Relaxed structures: SrZrO3

Shear strain was applied to SrZrO3 between [010] and [001]. The strain is the decrease of the right angle between them, in hundredths of a radian. Indices refer to the conventional cell of the ordered crystal (Imma). Only the atoms relaxed in the strained cells.

SrZrO3 (Imma), relaxed in PBEsol (Quantum ESPRESSO):
{"group": "Imma", "cell": {"a": 5.791, "b": 8.129, "c": 5.81}, "sites": [["O", "4e", 0, 0.25, 0.5856], ["O", "8g", 0.25, 0.0474, 0.25], ["Sr", "4e", 0, 0.25, 0.0119], ["Zr", "4b", 0, 0, 0.5]]}

SrZrO3 (Imma), +1.2% shear strain between [010] and [001], relaxed in PBEsol (Quantum ESPRESSO):
{"group": "C2/m", "cell": {"a": 9.935, "b": 5.791, "c": 5.81, "beta": 125.1}, "sites": [["O", "4i", 0.2495, 0, 0.8352], ["O", "8j", 0.0474, 0.2505, 0.2974], ["Sr", "4i", 0.2488, 0.5, 0.7368], ["Zr", "2b", 0, 0.5, 0], ["Zr", "2c", 0, 0, 0.5]]}

SrZrO3 (Imma), +2.4% shear strain between [010] and [001], relaxed in PBEsol (Quantum ESPRESSO):
{"group": "C2/m", "cell": {"a": 9.878, "b": 5.791, "c": 5.81, "beta": 124.64}, "sites": [["O", "4i", 0.249, 0, 0.8347], ["O", "8j", 0.0474, 0.251, 0.2974], ["Sr", "4i", 0.2476, 0.5, 0.7356], ["Zr", "2b", 0, 0.5, 0], ["Zr", "2c", 0, 0, 0.5]]}

SrZrO3 (Imma), +3.6% shear strain between [010] and [001], relaxed in PBEsol (Quantum ESPRESSO):
{"group": "C2/m", "cell": {"a": 9.822, "b": 5.791, "c": 5.811, "beta": 124.18}, "sites": [["O", "4i", 0.2485, 0, 0.8343], ["O", "8j", 0.0474, 0.2516, 0.2975], ["Sr", "4i", 0.2463, 0.5, 0.7344], ["Zr", "2b", 0, 0.5, 0], ["Zr", "2c", 0, 0, 0.5]]}
